Relaxed structures: SrMg2Bi2

Films of SrMg2Bi2 with (11-20) faces were cut to different thicknesses. Each has the bulk's composition, and bare surfaces. The in-plane lattice was held at the bulk's, and all atoms relaxed.

The (11-20) surface of SrMg2Bi2 (P-3m1), 4.8 Å film, relaxed in PBE (VASP):
10
Lattice="8.0218 0 0 0 8.4018 0 0 0 15.4249" pbc="T T F"
Bi 5.952 1.47 6.275
Bi 2.07 6.932 6.275
Mg 3.062 1.22 6.878
Sr 0 4.201 6.917
Mg 4.96 7.182 6.878
Sr 0 0 8.508
Mg 4.96 2.981 8.547
Mg 3.062 5.421 8.547
Bi 2.07 2.731 9.15
Bi 5.952 5.671 9.15

The (11-20) surface of SrMg2Bi2 (P-3m1), 7.3 Å film, relaxed in PBE (VASP):
15
Lattice="8.0218 0 0 0 8.4018 0 0 0 17.8498" pbc="T T F"
Bi 5.953 1.462 6.294
Bi 2.069 6.939 6.294
Sr 0 4.201 6.668
Mg 3.101 1.194 6.794
Mg 4.921 7.208 6.794
Sr 0 0 8.925
Mg 5.173 2.603 8.925
Bi 2.047 2.891 8.925
Bi 5.975 5.511 8.925
Mg 2.849 5.799 8.925
Mg 3.101 1.194 11.055
Mg 4.921 7.208 11.055
Sr 0 4.201 11.181
Bi 5.953 1.462 11.556
Bi 2.069 6.939 11.556

The (11-20) surface of SrMg2Bi2 (P-3m1), 9.7 Å film, relaxed in PBE (VASP):
20
Lattice="8.0218 0 0 0 8.4018 0 0 0 20.2747" pbc="T T F"
Bi 5.929 1.486 6.302
Bi 2.093 6.916 6.302
Sr 0 4.201 6.749
Mg 3.08 1.198 6.819
Mg 4.942 7.204 6.819
Sr 0 0 8.729
Mg 5.055 2.758 8.827
Mg 2.967 5.644 8.827
Bi 2.015 2.829 8.977
Bi 6.007 5.573 8.977
Bi 6.007 1.372 11.298
Bi 2.015 7.03 11.298
Mg 2.967 1.443 11.448
Mg 5.055 6.959 11.448
Sr 0 4.201 11.545
Sr 0 0 13.526
Mg 4.942 3.003 13.456
Mg 3.08 5.399 13.456
Bi 2.093 2.715 13.972
Bi 5.929 5.687 13.972
